Relaxed structures: ZrNiCuSi2

In ZrNiCuSi2, every Cu atom was replaced by Zn, Pd, Ag or Au. Each began in the structure of ZrNiCuSi2, and the atoms and the lattice relaxed within its symmetry.

ZrNiCuSi2 (I-4m2), relaxed in PBEsol (our DFT code):
{"group": "I-4m2", "cell": {"a": 3.717, "c": 9.902}, "sites": [["Cu", "2c", 0, 0.5, 0.25], ["Ni", "2d", 0, 0.5, 0.75], ["Si", "4e", 0, 0, 0.3838], ["Zr", "2a", 0, 0, 0]]}

ZrNiCuSi2 (I-4m2), relaxed in LDA (VASP):
{"group": "I-4m2", "cell": {"a": 3.696, "c": 9.83}, "sites": [["Cu", "2c", 0, 0.5, 0.25], ["Ni", "2d", 0, 0.5, 0.75], ["Si", "4e", 0, 0, 0.3834], ["Zr", "2a", 0, 0, 0]]}

ZrNiCuSi2 (I-4m2), relaxed in TM (VASP):
{"group": "I-4m2", "cell": {"a": 3.716, "c": 9.916}, "sites": [["Cu", "2c", 0, 0.5, 0.25], ["Ni", "2d", 0, 0.5, 0.75], ["Si", "4e", 0, 0, 0.3843], ["Zr", "2a", 0, 0, 0]]}

ZrNiCuSi2 (I-4m2), relaxed in r2SCAN+rVV10 (our DFT code):
{"group": "I-4m2", "cell": {"a": 3.73, "c": 9.895}, "sites": [["Cu", "2c", 0, 0.5, 0.25], ["Ni", "2d", 0, 0.5, 0.75], ["Si", "4e", 0, 0, 0.3835], ["Zr", "2a", 0, 0, 0]]}

ZrNiCuSi2 (I-4m2), relaxed in HSE06 (our DFT code):
{"group": "I-4m2", "cell": {"a": 3.74, "c": 9.911}, "sites": [["Cu", "2c", 0, 0.5, 0.25], ["Ni", "2d", 0, 0.5, 0.75], ["Si", "4e", 0, 0, 0.3837], ["Zr", "2a", 0, 0, 0]]}

ZrNiZnSi2 (I-4m2), relaxed in PBEsol (our DFT code):
{"group": "I-4m2", "cell": {"a": 3.707, "c": 10.284}, "sites": [["Ni", "2d", 0, 0.5, 0.75], ["Si", "4e", 0, 0, 0.3893], ["Zn", "2c", 0, 0.5, 0.25], ["Zr", "2a", 0, 0, 0]]}

ZrNiZnSi2 (I-4m2), relaxed in LDA (VASP):
{"group": "I-4m2", "cell": {"a": 3.685, "c": 10.205}, "sites": [["Ni", "2d", 0, 0.5, 0.75], ["Si", "4e", 0, 0, 0.3889], ["Zn", "2c", 0, 0.5, 0.25], ["Zr", "2a", 0, 0, 0]]}

ZrNiZnSi2 (I-4m2), relaxed in TM (VASP):
{"group": "I-4m2", "cell": {"a": 3.71, "c": 10.284}, "sites": [["Ni", "2d", 0, 0.5, 0.75], ["Si", "4e", 0, 0, 0.3896], ["Zn", "2c", 0, 0.5, 0.25], ["Zr", "2a", 0, 0, 0]]}

ZrNiZnSi2 (I-4m2), relaxed in r2SCAN+rVV10 (our DFT code):
{"group": "I-4m2", "cell": {"a": 3.722, "c": 10.268}, "sites": [["Ni", "2d", 0, 0.5, 0.75], ["Si", "4e", 0, 0, 0.389], ["Zn", "2c", 0, 0.5, 0.25], ["Zr", "2a", 0, 0, 0]]}

ZrNiZnSi2 (I-4m2), relaxed in HSE06 (our DFT code):
{"group": "I-4m2", "cell": {"a": 3.728, "c": 10.325}, "sites": [["Ni", "2d", 0, 0.5, 0.75], ["Si", "4e", 0, 0, 0.3899], ["Zn", "2c", 0, 0.5, 0.25], ["Zr", "2a", 0, 0, 0]]}

ZrNiZnSi2 (I-4m2), relaxed in AM05 (SIESTA):
{"group": "I-4m2", "cell": {"a": 3.704, "c": 10.304}, "sites": [["Ni", "2d", 0, 0.5, 0.75], ["Si", "4e", 0, 0, 0.3898], ["Zn", "2c", 0, 0.5, 0.25], ["Zr", "2a", 0, 0, 0]]}

ZrNiPdSi2 (I-4m2), relaxed in PBEsol (our DFT code):
{"group": "I-4m2", "cell": {"a": 3.803, "c": 10.021}, "sites": [["Ni", "2d", 0, 0.5, 0.75], ["Pd", "2c", 0, 0.5, 0.25], ["Si", "4e", 0, 0, 0.3859], ["Zr", "2a", 0, 0, 0]]}

ZrNiPdSi2 (I-4m2), relaxed in LDA (VASP):
{"group": "I-4m2", "cell": {"a": 3.783, "c": 9.959}, "sites": [["Ni", "2d", 0, 0.5, 0.75], ["Pd", "2c", 0, 0.5, 0.25], ["Si", "4e", 0, 0, 0.3857], ["Zr", "2a", 0, 0, 0]]}

ZrNiPdSi2 (I-4m2), relaxed in TM (VASP):
{"group": "I-4m2", "cell": {"a": 3.797, "c": 10.068}, "sites": [["Ni", "2d", 0, 0.5, 0.75], ["Pd", "2c", 0, 0.5, 0.25], ["Si", "4e", 0, 0, 0.3868], ["Zr", "2a", 0, 0, 0]]}

ZrNiPdSi2 (I-4m2), relaxed in r2SCAN+rVV10 (our DFT code):
{"group": "I-4m2", "cell": {"a": 3.815, "c": 10.027}, "sites": [["Ni", "2d", 0, 0.5, 0.75], ["Pd", "2c", 0, 0.5, 0.25], ["Si", "4e", 0, 0, 0.3858], ["Zr", "2a", 0, 0, 0]]}

ZrNiPdSi2 (I-4m2), relaxed in HSE06 (our DFT code):
{"group": "I-4m2", "cell": {"a": 3.835, "c": 9.947}, "sites": [["Ni", "2d", 0, 0.5, 0.75], ["Pd", "2c", 0, 0.5, 0.25], ["Si", "4e", 0, 0, 0.3847], ["Zr", "2a", 0, 0, 0]]}

ZrNiPdSi2 (I-4m2), relaxed in AM05 (SIESTA):
{"group": "I-4m2", "cell": {"a": 3.796, "c": 10.047}, "sites": [["Ni", "2d", 0, 0.5, 0.75], ["Pd", "2c", 0, 0.5, 0.25], ["Si", "4e", 0, 0, 0.3864], ["Zr", "2a", 0, 0, 0]]}

ZrNiAgSi2 (I-4m2), relaxed in PBEsol (our DFT code):
{"group": "I-4m2", "cell": {"a": 3.796, "c": 10.369}, "sites": [["Ag", "2c", 0, 0.5, 0.25], ["Ni", "2d", 0, 0.5, 0.75], ["Si", "4e", 0, 0, 0.3903], ["Zr", "2a", 0, 0, 0]]}

ZrNiAgSi2 (I-4m2), relaxed in LDA (VASP):
{"group": "I-4m2", "cell": {"a": 3.773, "c": 10.296}, "sites": [["Ag", "2c", 0, 0.5, 0.25], ["Ni", "2d", 0, 0.5, 0.75], ["Si", "4e", 0, 0, 0.39], ["Zr", "2a", 0, 0, 0]]}

ZrNiAgSi2 (I-4m2), relaxed in TM (VASP):
{"group": "I-4m2", "cell": {"a": 3.793, "c": 10.409}, "sites": [["Ag", "2c", 0, 0.5, 0.25], ["Ni", "2d", 0, 0.5, 0.75], ["Si", "4e", 0, 0, 0.391], ["Zr", "2a", 0, 0, 0]]}

ZrNiAgSi2 (I-4m2), relaxed in r2SCAN+rVV10 (our DFT code):
{"group": "I-4m2", "cell": {"a": 3.81, "c": 10.384}, "sites": [["Ag", "2c", 0, 0.5, 0.25], ["Ni", "2d", 0, 0.5, 0.75], ["Si", "4e", 0, 0, 0.3904], ["Zr", "2a", 0, 0, 0]]}

ZrNiAgSi2 (I-4m2), relaxed in HSE06 (our DFT code):
{"group": "I-4m2", "cell": {"a": 3.816, "c": 10.401}, "sites": [["Ag", "2c", 0, 0.5, 0.25], ["Ni", "2d", 0, 0.5, 0.75], ["Si", "4e", 0, 0, 0.3907], ["Zr", "2a", 0, 0, 0]]}

ZrNiAgSi2 (I-4m2), relaxed in AM05 (SIESTA):
{"group": "I-4m2", "cell": {"a": 3.796, "c": 10.391}, "sites": [["Ag", "2c", 0, 0.5, 0.25], ["Ni", "2d", 0, 0.5, 0.75], ["Si", "4e", 0, 0, 0.3907], ["Zr", "2a", 0, 0, 0]]}

ZrNiAuSi2 (I-4m2), relaxed in PBEsol (our DFT code):
{"group": "I-4m2", "cell": {"a": 3.823, "c": 10.297}, "sites": [["Au", "2c", 0, 0.5, 0.25], ["Ni", "2d", 0, 0.5, 0.75], ["Si", "4e", 0, 0, 0.3899], ["Zr", "2a", 0, 0, 0]]}

ZrNiAuSi2 (I-4m2), relaxed in LDA (VASP):
{"group": "I-4m2", "cell": {"a": 3.802, "c": 10.24}, "sites": [["Au", "2c", 0, 0.5, 0.25], ["Ni", "2d", 0, 0.5, 0.75], ["Si", "4e", 0, 0, 0.3898], ["Zr", "2a", 0, 0, 0]]}

ZrNiAuSi2 (I-4m2), relaxed in TM (VASP):
{"group": "I-4m2", "cell": {"a": 3.816, "c": 10.328}, "sites": [["Au", "2c", 0, 0.5, 0.25], ["Ni", "2d", 0, 0.5, 0.75], ["Si", "4e", 0, 0, 0.3905], ["Zr", "2a", 0, 0, 0]]}

ZrNiAuSi2 (I-4m2), relaxed in r2SCAN+rVV10 (our DFT code):
{"group": "I-4m2", "cell": {"a": 3.837, "c": 10.29}, "sites": [["Au", "2c", 0, 0.5, 0.25], ["Ni", "2d", 0, 0.5, 0.75], ["Si", "4e", 0, 0, 0.3897], ["Zr", "2a", 0, 0, 0]]}

ZrNiAuSi2 (I-4m2), relaxed in HSE06 (our DFT code):
{"group": "I-4m2", "cell": {"a": 3.851, "c": 10.254}, "sites": [["Au", "2c", 0, 0.5, 0.25], ["Ni", "2d", 0, 0.5, 0.75], ["Si", "4e", 0, 0, 0.3894], ["Zr", "2a", 0, 0, 0]]}

ZrNiAuSi2 (I-4m2), relaxed in AM05 (SIESTA):
{"group": "I-4m2", "cell": {"a": 3.825, "c": 10.32}, "sites": [["Au", "2c", 0, 0.5, 0.25], ["Ni", "2d", 0, 0.5, 0.75], ["Si", "4e", 0, 0, 0.3903], ["Zr", "2a", 0, 0, 0]]}

ZrNiAuSi2 (I-4m2), held on the lattice of ZrNiCuSi2, relaxed in r2SCAN (our DFT code):
{"group": "I-4m2", "cell": {"a": 3.739, "c": 9.913}, "sites": [["Au", "2c", 0, 0.5, 0.25], ["Ni", "2d", 0, 0.5, 0.75], ["Si", "4e", 0, 0, 0.39], ["Zr", "2a", 0, 0, 0]]}

ZrNiAuSi2 (I-4m2), held on the lattice of ZrNiCuSi2, relaxed in PBEsol (our DFT code):
{"group": "I-4m2", "cell": {"a": 3.717, "c": 9.902}, "sites": [["Au", "2c", 0, 0.5, 0.25], ["Ni", "2d", 0, 0.5, 0.75], ["Si", "4e", 0, 0, 0.3902], ["Zr", "2a", 0, 0, 0]]}

ZrNiAuSi2 (I-4m2), held on the lattice of ZrNiCuSi2, relaxed in LDA (VASP):
{"group": "I-4m2", "cell": {"a": 3.696, "c": 9.83}, "sites": [["Au", "2c", 0, 0.5, 0.25], ["Ni", "2d", 0, 0.5, 0.75], ["Si", "4e", 0, 0, 0.3902], ["Zr", "2a", 0, 0, 0]]}

ZrNiAuSi2 (I-4m2), held on the lattice of ZrNiCuSi2, relaxed in TM (VASP):
{"group": "I-4m2", "cell": {"a": 3.715, "c": 9.914}, "sites": [["Au", "2c", 0, 0.5, 0.25], ["Ni", "2d", 0, 0.5, 0.75], ["Si", "4e", 0, 0, 0.3906], ["Zr", "2a", 0, 0, 0]]}

ZrNiAuSi2 (I-4m2), held on the lattice of ZrNiCuSi2, relaxed in r2SCAN+rVV10 (our DFT code):
{"group": "I-4m2", "cell": {"a": 3.729, "c": 9.897}, "sites": [["Au", "2c", 0, 0.5, 0.25], ["Ni", "2d", 0, 0.5, 0.75], ["Si", "4e", 0, 0, 0.3901], ["Zr", "2a", 0, 0, 0]]}

ZrNiAuSi2 (I-4m2), held on the lattice of ZrNiCuSi2, relaxed in HSE06 (our DFT code):
{"group": "I-4m2", "cell": {"a": 3.74, "c": 9.911}, "sites": [["Au", "2c", 0, 0.5, 0.25], ["Ni", "2d", 0, 0.5, 0.75], ["Si", "4e", 0, 0, 0.3899], ["Zr", "2a", 0, 0, 0]]}

ZrNiAuSi2 (I-4m2), held on the lattice of ZrNiCuSi2, relaxed in AM05 (SIESTA):
{"group": "I-4m2", "cell": {"a": 3.713, "c": 9.926}, "sites": [["Au", "2c", 0, 0.5, 0.25], ["Ni", "2d", 0, 0.5, 0.75], ["Si", "4e", 0, 0, 0.3907], ["Zr", "2a", 0, 0, 0]]}
